Relaxed structures: HgZnSSe

One point defect at a time was put into HgZnSSe: S vacancy (site 2 of 4); Zn-on-Hg antisite (site 4 of 4). The perfect cell has 48 atoms. Its lattice was held, and the atoms relaxed.

HgZnSSe (P3m1), relaxed in PBE (Quantum ESPRESSO):
{"group": "P3m1", "cell": {"a": 4.115, "c": 27.414}, "sites": [["Hg", "1a", 0, 0, 0.1204], ["Hg", "1b", "1/3", "2/3", 0.7412], ["Hg", "1c", "2/3", "1/3", 0.3711], ["Hg", "1c", "2/3", "1/3", 0.8821], ["S", "1a", 0, 0, 0.0274], ["S", "1a", 0, 0, 0.5285], ["S", "1b", "1/3", "2/3", 0.9178], ["S", "1c", "2/3", "1/3", 0.2779], ["Se", "1b", "1/3", "2/3", 0.1639], ["Se", "1b", "1/3", "2/3", 0.4143], ["Se", "1b", "1/3", "2/3", 0.6443], ["Se", "1c", "2/3", "1/3", 0.7847], ["Zn", "1a", 0, 0, 0.6145], ["Zn", "1b", "1/3", "2/3", 0.0032], ["Zn", "1b", "1/3", "2/3", 0.2541], ["Zn", "1b", "1/3", "2/3", 0.5044]]}

A neutral S vacancy (site 2 of 4) in HgZnSSe (P3m1), 48-atom cell, relaxed in PBE (Quantum ESPRESSO):
47
Lattice="6.1723 3.5636 0 0 -7.1271 0 0 0 -27.4143" pbc="T T T"
Zn 1.905 -1.207 -27.367
Zn 4.025 2.249 -27.367
S 3.991 -4.575 -25.081
S 2.151 -1.388 -25.081
Hg 5.477 -1.592 -24.861
Hg 2.45 0.849 -24.007
Hg 6.078 1.693 -24.007
Se 4.172 -2.345 -21.897
Se 2.017 -5.801 -21.464
Se 0.102 -2.484 -21.464
Hg 4.244 -4.638 -20.508
Hg 2.223 -1.137 -20.508
Hg 5.834 -1.386 -20.199
Se 2.098 -1.168 -17.769
Se 4.155 2.397 -17.769
Se 0.034 -4.734 -17.642
Zn 2.145 -3.516 -16.916
Zn 0.029 -0.029 -16.891
Zn 4.107 0.036 -16.891
S 2.066 -3.562 -14.538
S 0.008 -0.007 -14.52
S 4.115 0.006 -14.52
Zn 0.005 -4.752 -13.858
Zn 2.061 -1.192 -13.851
Zn 4.116 2.377 -13.851
Se 4.081 -4.77 -11.365
Se 2.027 -1.212 -11.365
Se 6.144 -1.207 -11.372
Hg 4.084 -2.397 -10.174
Hg 2.021 1.16 -10.176
Hg 6.133 1.166 -10.176
S 4.059 -2.411 -7.601
S 1.999 1.147 -7.6
S 6.11 1.153 -7.6
Zn 4.05 -4.788 -6.936
Zn 1.996 -1.23 -6.936
Zn 6.116 -1.223 -6.945
Se 6.096 -1.235 -4.458
Se 3.998 -4.777 -4.446
Se 1.98 -1.28 -4.446
Hg 4.025 -0.037 -3.304
Hg 6.098 3.5 -3.304
Hg 1.941 -3.634 -3.175
S 6.053 -3.628 -0.713
S 4.002 -0.075 -0.713
S 1.905 -3.654 -0.629
Zn 6.032 -1.272 -0.169

A neutral Zn-on-Hg antisite (site 4 of 4) in HgZnSSe (P3m1), 48-atom cell, relaxed in PBE (Quantum ESPRESSO):
{"group": "P31m", "cell": {"a": 7.127, "c": 27.414}, "sites": [["Hg", "1a", 0, 0, 0.8821], ["Hg", "2b", "1/3", "2/3", 0.3728], ["Hg", "2b", "1/3", "2/3", 0.8821], ["Hg", "3c", 0, 0.3332, 0.7401], ["Hg", "3c", 0, 0.6648, 0.1222], ["S", "1a", 0, 0, 0.2855], ["S", "2b", "1/3", "2/3", 0.2788], ["S", "3c", 0, 0.3333, 0.9184], ["S", "3c", 0, 0.6642, 0.526], ["S", "3c", 0, 0.6664, 0.0289], ["Se", "1a", 0, 0, 0.7843], ["Se", "2b", "1/3", "2/3", 0.7842], ["Se", "3c", 0, 0.3127, 0.4107], ["Se", "3c", 0, 0.331, 0.1661], ["Se", "3c", 0, 0.3327, 0.6427], ["Zn", "1a", 0, 0, 0.3725], ["Zn", "3c", 0, 0.3304, 0.5012], ["Zn", "3c", 0, 0.3306, 0.2569], ["Zn", "3c", 0, 0.3334, 0.0042], ["Zn", "3c", 0, 0.6656, 0.6124]]}
